Relaxed structures: C10H12N2

In C10H12N2, every N atom was replaced by P, As, Sb or Bi. Each began in the structure of C10H12N2, and the atoms and the lattice relaxed within its symmetry.

C10H12N2 (P-1), relaxed in rVV10 (doubtful: two programs disagree under rVV10):
{"group": "P-1", "cell": {"a": 5.47, "b": 7.823, "c": 9.844, "alpha": 78.46, "beta": 89.77, "gamma": 83.43}, "sites": [["C", "2i", 0.1149, 0.9147, 0.8359], ["C", "2i", 0.1283, 0.3892, 0.8333], ["C", "2i", 0.1903, 0.3714, 0.6848], ["C", "2i", 0.2692, 0.8544, 0.6339], ["C", "2i", 0.3268, 0.8267, 0.9104], ["C", "2i", 0.366, 0.3004, 0.4089], ["C", "2i", 0.4439, 0.2692, 0.6748], ["C", "2i", 0.48, 0.2513, 0.1584], ["C", "2i", 0.4928, 0.7597, 0.6986], ["C", "2i", 0.4984, 0.7574, 0.4687], ["H", "2i", 0.037, 0.0247, 0.1112], ["H", "2i", 0.0498, 0.3046, 0.6431], ["H", "2i", 0.0574, 0.5425, 0.1609], ["H", "2i", 0.1347, 0.2594, 0.9022], ["H", "2i", 0.1533, 0.9256, 0.4196], ["H", "2i", 0.1859, 0.3757, 0.3985], ["H", "2i", 0.1861, 0.5024, 0.6175], ["H", "2i", 0.2586, 0.4641, 0.8743], ["H", "2i", 0.3143, 0.3187, 0.1019], ["H", "2i", 0.3392, 0.82, 0.0218], ["H", "2i", 0.4133, 0.6596, 0.2897], ["H", "2i", 0.4564, 0.1402, 0.7464], ["N", "2i", 0.0837, 0.9314, 0.6978], ["N", "2i", 0.2775, 0.851, 0.4949]]}

C10H12P2 (P-1), relaxed in r2SCAN+D3(BJ) (doubtful: two programs disagree under rVV10):
{"group": "P-1", "cell": {"a": 6.638, "b": 7.661, "c": 9.999, "alpha": 82.1, "beta": 84.0, "gamma": 81.36}, "sites": [["C", "2i", 0.1309, 0.3886, 0.8551], ["C", "2i", 0.203, 0.3599, 0.7095], ["C", "2i", 0.2453, 0.8626, 0.9304], ["C", "2i", 0.2749, 0.8306, 0.6673], ["C", "2i", 0.4035, 0.2874, 0.44], ["C", "2i", 0.4279, 0.2817, 0.6933], ["C", "2i", 0.4367, 0.2622, 0.19], ["C", "2i", 0.4502, 0.7894, 0.9263], ["C", "2i", 0.4812, 0.7588, 0.6847], ["C", "2i", 0.4919, 0.747, 0.4482], ["H", "2i", 0.0309, 0.5577, 0.1344], ["H", "2i", 0.1107, 0.2716, 0.674], ["H", "2i", 0.1501, 0.2635, 0.9226], ["H", "2i", 0.1712, 0.8979, 0.0269], ["H", "2i", 0.1787, 0.4862, 0.6437], ["H", "2i", 0.2092, 0.0007, 0.441], ["H", "2i", 0.2162, 0.4815, 0.8915], ["H", "2i", 0.2432, 0.3436, 0.441], ["H", "2i", 0.2774, 0.318, 0.1842], ["H", "2i", 0.4526, 0.1538, 0.7582], ["H", "2i", 0.4738, 0.2287, 0.9811], ["H", "2i", 0.479, 0.632, 0.2686], ["P", "2i", 0.0961, 0.899, 0.7948], ["P", "2i", 0.2233, 0.8184, 0.4944]]}

C10H12P2 (P-1), relaxed in rVV10 (doubtful: two programs disagree under rVV10):
{"group": "P-1", "cell": {"a": 6.598, "b": 7.663, "c": 10.019, "alpha": 81.67, "beta": 84.19, "gamma": 80.65}, "sites": [["C", "2i", 0.1203, 0.392, 0.8559], ["C", "2i", 0.1938, 0.3607, 0.7103], ["C", "2i", 0.2475, 0.8632, 0.9317], ["C", "2i", 0.2758, 0.8301, 0.6676], ["C", "2i", 0.3973, 0.2866, 0.44], ["C", "2i", 0.4236, 0.2848, 0.694], ["C", "2i", 0.4293, 0.2603, 0.1896], ["C", "2i", 0.4561, 0.7908, 0.9272], ["C", "2i", 0.4859, 0.7597, 0.6849], ["C", "2i", 0.4959, 0.7453, 0.4477], ["H", "2i", 0.0452, 0.5566, 0.1344], ["H", "2i", 0.1029, 0.2689, 0.6768], ["H", "2i", 0.1441, 0.2671, 0.9258], ["H", "2i", 0.164, 0.4869, 0.6422], ["H", "2i", 0.1726, 0.8987, 0.0286], ["H", "2i", 0.2029, 0.4887, 0.8905], ["H", "2i", 0.2043, 0.0002, 0.4389], ["H", "2i", 0.2337, 0.3419, 0.4407], ["H", "2i", 0.2666, 0.3149, 0.184], ["H", "2i", 0.4533, 0.1566, 0.7608], ["H", "2i", 0.4654, 0.2267, 0.9801], ["H", "2i", 0.4848, 0.6258, 0.2694], ["P", "2i", 0.0939, 0.8991, 0.7954], ["P", "2i", 0.2214, 0.8157, 0.4939]]}

C10H12As2 (P-1), relaxed in rVV10 (doubtful: two programs disagree under rVV10):
{"group": "P-1", "cell": {"a": 7.403, "b": 7.477, "c": 9.915, "alpha": 86.84, "beta": 89.41, "gamma": 67.81}, "sites": [["As", "2i", 0.1016, 0.8324, 0.2081], ["As", "2i", 0.2378, 0.7849, 0.5404], ["C", "2i", 0.0922, 0.3389, 0.1518], ["C", "2i", 0.1759, 0.3208, 0.2944], ["C", "2i", 0.2719, 0.7964, 0.0612], ["C", "2i", 0.2892, 0.7909, 0.3441], ["C", "2i", 0.3915, 0.2823, 0.5542], ["C", "2i", 0.3952, 0.2789, 0.2959], ["C", "2i", 0.4249, 0.2726, 0.8063], ["C", "2i", 0.4716, 0.7518, 0.0722], ["C", "2i", 0.4825, 0.262, 0.4339], ["C", "2i", 0.4905, 0.745, 0.3226], ["H", "2i", 0.0642, 0.6346, 0.8454], ["H", "2i", 0.0981, 0.4554, 0.3459], ["H", "2i", 0.1092, 0.4597, 0.0919], ["H", "2i", 0.1491, 0.205, 0.354], ["H", "2i", 0.1655, 0.2061, 0.098], ["H", "2i", 0.1702, 0.0069, 0.5519], ["H", "2i", 0.2067, 0.8129, 0.9607], ["H", "2i", 0.2349, 0.3156, 0.5635], ["H", "2i", 0.2681, 0.3061, 0.8116], ["H", "2i", 0.4247, 0.3926, 0.2344], ["H", "2i", 0.4446, 0.2659, 0.0206], ["H", "2i", 0.4732, 0.1431, 0.2453]]}
